MgBeSn2P2As2 (P1)

MgBeSn2P2As2 was modelled from BeSnPAs (Cc) by replacing 50% of the Be by Mg in an ordered pattern.

HSE06: hybrid DFT (our DFT code), gave the structure
r2SCAN: meta-GGA DFT (our DFT code), relaxed for itself
PBEsol+SOC: plane-wave DFT (GPAW), at the HSE06 geometry

Computing times, on virtual CPUs of a shared AMD EPYC server
Method | k-points | One run
HSE06 (our DFT code) | 5×5×5 | 2.4 min on 2 CPUs
r2SCAN (our DFT code) | 5×5×5 | 1.9 min on 1 CPU
PBEsol+SOC (GPAW) | 5×5×5 | not given
LAK (VASP) | 5×5×5 | not given
TASK (VASP) | 5×5×5 | not given
B3PW91 (VASP) | 3×3×3 | not given
One run is the wall time to compute the 8-atom cell from scratch, at fixed geometry with those k-points, plus any analysis of its bands, orbitals and charges, which differs between methods. Semilocal runs correct the energies, forces and stresses of B3PW91 (VASP) for a coarse k-mesh, and a single run's time leaves them out.

The formation energy's elemental references include orthorhombic P.

The crystal is triclinic (P1). Its primitive cell in fractional coordinates:
a, b, c = 5.704, 5.699, 7.033 Å; α, β, γ = 113.65°, 114.19°, 90.01°
Mg 0.8867 0.1167 0.0002
Be 0.1156 0.884 0.5001
P 0.0214 0.7703 0.7294
P 0.7897 0.9951 0.2702
As 0.2367 0.5414 0.2679
As 0.4753 0.2196 0.7324
Sn 0.6405 0.3829 0.5
Sn 0.3846 0.6406 0.9999

Mg has 2 As at 2.58 and 2 P at 2.51 Å; Be has 2 As at 2.30 to 2.31 and 2 P at 2.20 Å; Sn has 2 As at 2.60 to 2.63 and 2 P at 2.52 to 2.55 Å.

Method | Band gap (eV) | Formation energy (eV/atom) | Volume per atom (Å³) | Harmonic-mean hole mass (m_e)
HSE06 | 1.53 | −0.307 | 23.41 | n/a
r2SCAN | 1.14 | −0.321 | 23.53 | 0.25
PBEsol+SOC | 0.73 | n/a | n/a | n/a

In HSE06 the gap is nearly direct.

At 0 K, HSE06 finds no imaginary vibration at the zone centre. Its HSE06 energy of mixing from BeSnPAs and MgSnPAs in the Cc structure is +26 meV/atom.